Computed properties of Mg5CuO6 (C2/m)

Mg5CuO6 was derived from Mg5ZnO6 (C2/m; itself made from MgO by substitution) by replacing Zn by Cu.

PBE: plane-wave DFT (VASP), gave the structure
MACE-MPA-0: machine-learned potential, relaxed for itself

Computing times, on virtual CPUs of a shared server
Method | k-points | One run
PBE (VASP) | 11×6×11 | 4.2 min on 12 CPUs
MACE-MPA-0 | n/a | under 1 s on 1 CPU
One run is the wall time to compute the 12-atom cell from scratch, at fixed geometry with those k-points, plus any analysis of its bands, orbitals and charges, which differs between methods.

A machine-learned potential finds that this structure, once disturbed, distorts and gains at least 7 meV per atom. The density of states is a broadened average over interpolated bands, and can be 20% or more from the value at the Fermi level itself. The orbitals' densities at the program's own Fermi level add up to more than the PBE density of states. Two such values in three are over 10% too low, and some by half. PBE often misses the gap of magnetic compounds like this one. The spins were started parallel, and another order may lie lower.

The crystal is monoclinic (C2/m). Its primitive cell in extended XYZ format, in Å:
12
Lattice="0.6778 -2.9497 0 1.3494 0.3101 5.882 -6.6676 0.0207 -0.0194" pbc="T T T"
O -2.647 -2.161 5.388
O 0.684 -1.396 1.539
O -1.993 -0.458 0.475
O -1.333 -0.306 3.436
O -3.307 -2.313 2.427
O -5.324 -1.223 4.323
Mg -0.613 -1.694 4.888
Mg -4.027 -0.925 0.974
Mg 0.675 0.155 2.941
Mg -1.309 -1.854 1.952
Mg -3.331 -0.765 3.911
Cu 0 0 0

Property | PBE | MACE-MPA-0
Formation energy (eV/atom) | −2.320 | −2.420
Spin moment per atom (μB) | 0.08 | n/a
Volume per atom (Å³) | 9.63 | 9.69
Density of states within 0.4 eV of E_F (states/eV per atom) | 0.22 | n/a

It has no band gap in PBE, and the states at the Fermi level are mainly Cu d and O p.

At 0 K, MACE-MPA-0 finds it unstable against strain.